Relaxed structures: Ta4CN3

In Ta4CN3, every Ta atom was replaced by V or Nb. Each began in the structure of Ta4CN3, and the atoms and the lattice relaxed within its symmetry.

Ta4CN3 (Cmm2), relaxed in PBEsol:
{"group": "Cmm2", "cell": {"a": 5.723, "b": 5.896, "c": 5.106}, "sites": [["C", "2b", 0, 0.5, 0.1695], ["N", "2a", 0, 0, 0.1663], ["N", "4e", 0, 0.2492, 0.6654], ["Ta", "4c", 0.25, 0.25, 0.0009], ["Ta", "4d", 0.2491, 0.5, 0.4992]]}

V4CN3 (Cmm2), relaxed in PBEsol:
{"group": "Cmm2", "cell": {"a": 5.247, "b": 5.468, "c": 4.734}, "sites": [["C", "2b", 0, 0.5, 0.1689], ["N", "2a", 0, 0, 0.1658], ["N", "4e", 0, 0.2498, 0.6659], ["V", "4c", 0.25, 0.25, 0.9999], ["V", "4d", 0.25, 0.5, 0.5002]]}

Nb4CN3 (Cmm2), relaxed in PBEsol:
{"group": "Cmm2", "cell": {"a": 5.695, "b": 5.916, "c": 5.122}, "sites": [["C", "2b", 0, 0.5, 0.1695], ["N", "2a", 0, 0, 0.1662], ["N", "4e", 0, 0.2497, 0.6653], ["Nb", "4c", 0.25, 0.25, 0.0003], ["Nb", "4d", 0.2494, 0.5, 0.4998]]}

V4CN3 (Cmm2), held on the lattice of Ta4CN3, relaxed in r2SCAN:
{"group": "Cmm2", "cell": {"a": 5.748, "b": 5.923, "c": 5.132}, "sites": [["C", "2b", 0, 0.5, 0.1707], ["N", "2a", 0, 0, 0.1652], ["N", "4e", 0, 0.25, 0.6648], ["V", "4c", 0.25, 0.25, 0.0029], ["V", "4d", 0.2479, 0.5, 0.4977]]}

V4CN3 (Cmm2), held on the lattice of Ta4CN3, relaxed in PBEsol:
{"group": "Cmm2", "cell": {"a": 5.723, "b": 5.896, "c": 5.106}, "sites": [["C", "2b", 0, 0.5, 0.1701], ["N", "2a", 0, 0, 0.1656], ["N", "4e", 0, 0.2497, 0.6651], ["V", "4c", 0.25, 0.25, 0.0017], ["V", "4d", 0.249, 0.5, 0.4987]]}
